Relaxed structures: Sn6Ge5Si5

Biaxial strain was applied to Sn6Ge5Si5 in the (0001) plane. Positive strain is tensile. Indices refer to the conventional cell of the ordered crystal (P3m1). The atoms and the rest of the lattice relaxed, so that the only stress is the imposed one.

Sn6Ge5Si5 (P3m1), relaxed in PBEsol (GPAW):
{"group": "P3m1", "cell": {"a": 4.182, "c": 27.477}, "sites": [["Ge", "1a", 0, 0, 0.2063], ["Ge", "1a", 0, 0, 0.5525], ["Ge", "1a", 0, 0, 0.7931], ["Ge", "1c", "2/3", "1/3", 0.4218], ["Ge", "1c", "2/3", "1/3", 0.9237], ["Si", "1a", 0, 0, 0.0527], ["Si", "1a", 0, 0, 0.2933], ["Si", "1b", "1/3", "2/3", 0.0763], ["Si", "1b", "1/3", "2/3", 0.5784], ["Si", "1b", "1/3", "2/3", 0.6649], ["Sn", "1a", 0, 0, 0.4565], ["Sn", "1a", 0, 0, 0.6975], ["Sn", "1a", 0, 0, 0.9583], ["Sn", "1b", "1/3", "2/3", 0.1714], ["Sn", "1c", "2/3", "1/3", 0.3257], ["Sn", "1c", "2/3", "1/3", 0.8276]]}

Sn6Ge5Si5 (P3m1), relaxed in SOGGA (VASP):
{"group": "P3m1", "cell": {"a": 4.166, "c": 27.375}, "sites": [["Ge", "1a", 0, 0, 0.2064], ["Ge", "1a", 0, 0, 0.5527], ["Ge", "1a", 0, 0, 0.793], ["Ge", "1c", "2/3", "1/3", 0.4217], ["Ge", "1c", "2/3", "1/3", 0.9237], ["Si", "1a", 0, 0, 0.053], ["Si", "1a", 0, 0, 0.2931], ["Si", "1b", "1/3", "2/3", 0.0762], ["Si", "1b", "1/3", "2/3", 0.5782], ["Si", "1b", "1/3", "2/3", 0.6647], ["Sn", "1a", 0, 0, 0.4565], ["Sn", "1a", 0, 0, 0.6975], ["Sn", "1a", 0, 0, 0.9585], ["Sn", "1b", "1/3", "2/3", 0.1714], ["Sn", "1c", "2/3", "1/3", 0.3256], ["Sn", "1c", "2/3", "1/3", 0.8277]]}

Sn6Ge5Si5 (P3m1), -1% biaxial strain in the (0001) plane, relaxed in r2SCAN (VASP):
{"group": "P3m1", "cell": {"a": 4.151, "c": 27.664}, "sites": [["Ge", "1a", 0, 0, 0.2069], ["Ge", "1a", 0, 0, 0.5524], ["Ge", "1a", 0, 0, 0.7927], ["Ge", "1c", "2/3", "1/3", 0.4215], ["Ge", "1c", "2/3", "1/3", 0.9233], ["Si", "1a", 0, 0, 0.0526], ["Si", "1a", 0, 0, 0.2929], ["Si", "1b", "1/3", "2/3", 0.0766], ["Si", "1b", "1/3", "2/3", 0.5787], ["Si", "1b", "1/3", "2/3", 0.6644], ["Sn", "1a", 0, 0, 0.4567], ["Sn", "1a", 0, 0, 0.6977], ["Sn", "1a", 0, 0, 0.9585], ["Sn", "1b", "1/3", "2/3", 0.1714], ["Sn", "1c", "2/3", "1/3", 0.326], ["Sn", "1c", "2/3", "1/3", 0.8278]]}

Sn6Ge5Si5 (P3m1), -1% biaxial strain in the (0001) plane, relaxed in PBEsol (GPAW):
{"group": "P3m1", "cell": {"a": 4.14, "c": 27.592}, "sites": [["Ge", "1a", 0, 0, 0.2065], ["Ge", "1a", 0, 0, 0.5524], ["Ge", "1a", 0, 0, 0.7927], ["Ge", "1c", "2/3", "1/3", 0.4215], ["Ge", "1c", "2/3", "1/3", 0.9234], ["Si", "1a", 0, 0, 0.0527], ["Si", "1a", 0, 0, 0.293], ["Si", "1b", "1/3", "2/3", 0.0764], ["Si", "1b", "1/3", "2/3", 0.5785], ["Si", "1b", "1/3", "2/3", 0.6645], ["Sn", "1a", 0, 0, 0.4569], ["Sn", "1a", 0, 0, 0.6978], ["Sn", "1a", 0, 0, 0.9587], ["Sn", "1b", "1/3", "2/3", 0.171], ["Sn", "1c", "2/3", "1/3", 0.326], ["Sn", "1c", "2/3", "1/3", 0.8279]]}

Sn6Ge5Si5 (P3m1), -1% biaxial strain in the (0001) plane, relaxed in SOGGA (VASP):
{"group": "P3m1", "cell": {"a": 4.124, "c": 27.502}, "sites": [["Ge", "1a", 0, 0, 0.2067], ["Ge", "1a", 0, 0, 0.5526], ["Ge", "1a", 0, 0, 0.7925], ["Ge", "1c", "2/3", "1/3", 0.4214], ["Ge", "1c", "2/3", "1/3", 0.9234], ["Si", "1a", 0, 0, 0.0532], ["Si", "1a", 0, 0, 0.2928], ["Si", "1b", "1/3", "2/3", 0.0762], ["Si", "1b", "1/3", "2/3", 0.5782], ["Si", "1b", "1/3", "2/3", 0.6641], ["Sn", "1a", 0, 0, 0.457], ["Sn", "1a", 0, 0, 0.6976], ["Sn", "1a", 0, 0, 0.9591], ["Sn", "1b", "1/3", "2/3", 0.1708], ["Sn", "1c", "2/3", "1/3", 0.326], ["Sn", "1c", "2/3", "1/3", 0.8282]]}

Sn6Ge5Si5 (P3m1), +1% biaxial strain in the (0001) plane, relaxed in r2SCAN (VASP):
{"group": "P3m1", "cell": {"a": 4.234, "c": 27.468}, "sites": [["Ge", "1a", 0, 0, 0.2064], ["Ge", "1a", 0, 0, 0.5525], ["Ge", "1a", 0, 0, 0.7934], ["Ge", "1c", "2/3", "1/3", 0.422], ["Ge", "1c", "2/3", "1/3", 0.9239], ["Si", "1a", 0, 0, 0.0527], ["Si", "1a", 0, 0, 0.2933], ["Si", "1b", "1/3", "2/3", 0.0764], ["Si", "1b", "1/3", "2/3", 0.5786], ["Si", "1b", "1/3", "2/3", 0.6651], ["Sn", "1a", 0, 0, 0.456], ["Sn", "1a", 0, 0, 0.6974], ["Sn", "1a", 0, 0, 0.9578], ["Sn", "1b", "1/3", "2/3", 0.172], ["Sn", "1c", "2/3", "1/3", 0.3253], ["Sn", "1c", "2/3", "1/3", 0.8273]]}

Sn6Ge5Si5 (P3m1), +1% biaxial strain in the (0001) plane, relaxed in PBEsol (GPAW):
{"group": "P3m1", "cell": {"a": 4.224, "c": 27.369}, "sites": [["Ge", "1a", 0, 0, 0.2061], ["Ge", "1a", 0, 0, 0.5526], ["Ge", "1a", 0, 0, 0.7934], ["Ge", "1c", "2/3", "1/3", 0.4221], ["Ge", "1c", "2/3", "1/3", 0.9239], ["Si", "1a", 0, 0, 0.0528], ["Si", "1a", 0, 0, 0.2935], ["Si", "1b", "1/3", "2/3", 0.0762], ["Si", "1b", "1/3", "2/3", 0.5783], ["Si", "1b", "1/3", "2/3", 0.6652], ["Sn", "1a", 0, 0, 0.4561], ["Sn", "1a", 0, 0, 0.6973], ["Sn", "1a", 0, 0, 0.9579], ["Sn", "1b", "1/3", "2/3", 0.1718], ["Sn", "1c", "2/3", "1/3", 0.3253], ["Sn", "1c", "2/3", "1/3", 0.8274]]}

Sn6Ge5Si5 (P3m1), +1% biaxial strain in the (0001) plane, relaxed in SOGGA (VASP):
{"group": "P3m1", "cell": {"a": 4.207, "c": 27.262}, "sites": [["Ge", "1a", 0, 0, 0.2061], ["Ge", "1a", 0, 0, 0.5527], ["Ge", "1a", 0, 0, 0.7934], ["Ge", "1c", "2/3", "1/3", 0.422], ["Ge", "1c", "2/3", "1/3", 0.9241], ["Si", "1a", 0, 0, 0.0531], ["Si", "1a", 0, 0, 0.2933], ["Si", "1b", "1/3", "2/3", 0.0761], ["Si", "1b", "1/3", "2/3", 0.5781], ["Si", "1b", "1/3", "2/3", 0.6651], ["Sn", "1a", 0, 0, 0.4561], ["Sn", "1a", 0, 0, 0.6973], ["Sn", "1a", 0, 0, 0.9581], ["Sn", "1b", "1/3", "2/3", 0.1718], ["Sn", "1c", "2/3", "1/3", 0.3253], ["Sn", "1c", "2/3", "1/3", 0.8275]]}

Sn6Ge5Si5 (P3m1), +2% biaxial strain in the (0001) plane, relaxed in r2SCAN (VASP):
{"group": "P3m1", "cell": {"a": 4.276, "c": 27.38}, "sites": [["Ge", "1a", 0, 0, 0.2062], ["Ge", "1a", 0, 0, 0.5526], ["Ge", "1a", 0, 0, 0.7937], ["Ge", "1c", "2/3", "1/3", 0.4222], ["Ge", "1c", "2/3", "1/3", 0.9241], ["Si", "1a", 0, 0, 0.0527], ["Si", "1a", 0, 0, 0.2935], ["Si", "1b", "1/3", "2/3", 0.0763], ["Si", "1b", "1/3", "2/3", 0.5785], ["Si", "1b", "1/3", "2/3", 0.6654], ["Sn", "1a", 0, 0, 0.4557], ["Sn", "1a", 0, 0, 0.6972], ["Sn", "1a", 0, 0, 0.9574], ["Sn", "1b", "1/3", "2/3", 0.1723], ["Sn", "1c", "2/3", "1/3", 0.325], ["Sn", "1c", "2/3", "1/3", 0.827]]}

Sn6Ge5Si5 (P3m1), +2% biaxial strain in the (0001) plane, relaxed in PBEsol (GPAW):
{"group": "P3m1", "cell": {"a": 4.266, "c": 27.266}, "sites": [["Ge", "1a", 0, 0, 0.2058], ["Ge", "1a", 0, 0, 0.5527], ["Ge", "1a", 0, 0, 0.7938], ["Ge", "1c", "2/3", "1/3", 0.4223], ["Ge", "1c", "2/3", "1/3", 0.9242], ["Si", "1a", 0, 0, 0.0529], ["Si", "1a", 0, 0, 0.2937], ["Si", "1b", "1/3", "2/3", 0.0761], ["Si", "1b", "1/3", "2/3", 0.5783], ["Si", "1b", "1/3", "2/3", 0.6656], ["Sn", "1a", 0, 0, 0.4557], ["Sn", "1a", 0, 0, 0.6972], ["Sn", "1a", 0, 0, 0.9576], ["Sn", "1b", "1/3", "2/3", 0.1722], ["Sn", "1c", "2/3", "1/3", 0.325], ["Sn", "1c", "2/3", "1/3", 0.8271]]}

Sn6Ge5Si5 (P3m1), +2% biaxial strain in the (0001) plane, relaxed in SOGGA (VASP):
{"group": "P3m1", "cell": {"a": 4.249, "c": 27.154}, "sites": [["Ge", "1a", 0, 0, 0.2058], ["Ge", "1a", 0, 0, 0.5528], ["Ge", "1a", 0, 0, 0.7938], ["Ge", "1c", "2/3", "1/3", 0.4222], ["Ge", "1c", "2/3", "1/3", 0.9244], ["Si", "1a", 0, 0, 0.0531], ["Si", "1a", 0, 0, 0.2935], ["Si", "1b", "1/3", "2/3", 0.076], ["Si", "1b", "1/3", "2/3", 0.5781], ["Si", "1b", "1/3", "2/3", 0.6655], ["Sn", "1a", 0, 0, 0.4557], ["Sn", "1a", 0, 0, 0.6971], ["Sn", "1a", 0, 0, 0.9578], ["Sn", "1b", "1/3", "2/3", 0.1721], ["Sn", "1c", "2/3", "1/3", 0.3249], ["Sn", "1c", "2/3", "1/3", 0.8272]]}

Sn6Ge5Si5 (P3m1), +2% biaxial strain in the (0001) plane, other dimensions held, relaxed in r2SCAN (VASP):
{"group": "P3m1", "cell": {"a": 4.276, "c": 27.563}, "sites": [["Ge", "1a", 0, 0, 0.2063], ["Ge", "1a", 0, 0, 0.5525], ["Ge", "1a", 0, 0, 0.7936], ["Ge", "1c", "2/3", "1/3", 0.4221], ["Ge", "1c", "2/3", "1/3", 0.924], ["Si", "1a", 0, 0, 0.0526], ["Si", "1a", 0, 0, 0.2933], ["Si", "1b", "1/3", "2/3", 0.0765], ["Si", "1b", "1/3", "2/3", 0.5787], ["Si", "1b", "1/3", "2/3", 0.6653], ["Sn", "1a", 0, 0, 0.4558], ["Sn", "1a", 0, 0, 0.6973], ["Sn", "1a", 0, 0, 0.9576], ["Sn", "1b", "1/3", "2/3", 0.1723], ["Sn", "1c", "2/3", "1/3", 0.3251], ["Sn", "1c", "2/3", "1/3", 0.8272]]}

Sn6Ge5Si5 (P3m1), +2% biaxial strain in the (0001) plane, other dimensions held, relaxed in PBEsol (GPAW):
{"group": "P3m1", "cell": {"a": 4.266, "c": 27.477}, "sites": [["Ge", "1a", 0, 0, 0.206], ["Ge", "1a", 0, 0, 0.5526], ["Ge", "1a", 0, 0, 0.7936], ["Ge", "1c", "2/3", "1/3", 0.4221], ["Ge", "1c", "2/3", "1/3", 0.9241], ["Si", "1a", 0, 0, 0.0527], ["Si", "1a", 0, 0, 0.2936], ["Si", "1b", "1/3", "2/3", 0.0762], ["Si", "1b", "1/3", "2/3", 0.5785], ["Si", "1b", "1/3", "2/3", 0.6654], ["Sn", "1a", 0, 0, 0.4559], ["Sn", "1a", 0, 0, 0.6973], ["Sn", "1a", 0, 0, 0.9577], ["Sn", "1b", "1/3", "2/3", 0.1721], ["Sn", "1c", "2/3", "1/3", 0.3252], ["Sn", "1c", "2/3", "1/3", 0.8272]]}

Sn6Ge5Si5 (P3m1), +2% biaxial strain in the (0001) plane, other dimensions held, relaxed in SOGGA (VASP):
{"group": "P3m1", "cell": {"a": 4.249, "c": 27.376}, "sites": [["Ge", "1a", 0, 0, 0.206], ["Ge", "1a", 0, 0, 0.5527], ["Ge", "1a", 0, 0, 0.7936], ["Ge", "1c", "2/3", "1/3", 0.422], ["Ge", "1c", "2/3", "1/3", 0.9242], ["Si", "1a", 0, 0, 0.053], ["Si", "1a", 0, 0, 0.2934], ["Si", "1b", "1/3", "2/3", 0.0762], ["Si", "1b", "1/3", "2/3", 0.5782], ["Si", "1b", "1/3", "2/3", 0.6653], ["Sn", "1a", 0, 0, 0.4558], ["Sn", "1a", 0, 0, 0.6972], ["Sn", "1a", 0, 0, 0.9579], ["Sn", "1b", "1/3", "2/3", 0.172], ["Sn", "1c", "2/3", "1/3", 0.325], ["Sn", "1c", "2/3", "1/3", 0.8273]]}
